Relaxed structures: Ti4Hf4CN7

In Ti4Hf4CN7 at 5 GPa, every Ti atom was replaced by Zr, Nb or Mo. Each began in the structure of Ti4Hf4CN7, and the atoms and the lattice relaxed at 5 GPa within its symmetry.

Zr4Hf4CN7 (Amm2), at 5 GPa, relaxed in PBEsol (Quantum ESPRESSO):
{"group": "Amm2", "cell": {"a": 4.515, "b": 9.026, "c": 9.026}, "sites": [["C", "2a", 0, 0, 0.2522], ["Hf", "2a", 0, 0, 0.4979], ["Hf", "2b", 0.5, 0, 0.7507], ["Hf", "4e", 0.5, 0.2487, 0], ["N", "2a", 0, 0, 0.747], ["N", "2b", 0.5, 0, 0.5043], ["N", "2b", 0.5, 0, 0.9959], ["N", "4d", 0, 0.2471, 0.5004], ["N", "4e", 0.5, 0.2458, 0.7499], ["Zr", "2a", 0, 0, 0.0018], ["Zr", "2b", 0.5, 0, 0.2492], ["Zr", "4d", 0, 0.248, 0.2502]]}

Nb4Hf4CN7 (Amm2), at 5 GPa, relaxed in PBEsol (Quantum ESPRESSO):
{"group": "Amm2", "cell": {"a": 4.433, "b": 8.848, "c": 8.862}, "sites": [["C", "2a", 0, 0, 0.2523], ["Hf", "2a", 0, 0, 0.4985], ["Hf", "2b", 0.5, 0, 0.7521], ["Hf", "4e", 0.5, 0.2468, 0.0002], ["N", "2a", 0, 0, 0.7507], ["N", "2b", 0.5, 0, 0.5027], ["N", "2b", 0.5, 0, 0.9979], ["N", "4d", 0, 0.249, 0.498], ["N", "4e", 0.5, 0.2481, 0.7499], ["Nb", "2a", 0, 0, 0.0081], ["Nb", "2b", 0.5, 0, 0.247], ["Nb", "4d", 0, 0.2399, 0.2472]]}

Mo4Hf4CN7 (Amm2), at 5 GPa, relaxed in PBEsol (Quantum ESPRESSO):
{"group": "Amm2", "cell": {"a": 4.371, "b": 8.687, "c": 8.865}, "sites": [["C", "2a", 0, 0, 0.2546], ["Hf", "2a", 0, 0, 0.5013], ["Hf", "2b", 0.5, 0, 0.7546], ["Hf", "4e", 0.5, 0.2436, 0.0078], ["Mo", "2a", 0, 0, 0.0206], ["Mo", "2b", 0.5, 0, 0.2492], ["Mo", "4d", 0, 0.2458, 0.2305], ["N", "2a", 0, 0, 0.7586], ["N", "2b", 0.5, 0, 0.5038], ["N", "2b", 0.5, 0, 0.9997], ["N", "4d", 0, 0.2464, 0.983], ["N", "4e", 0.5, 0.2499, 0.7575]]}
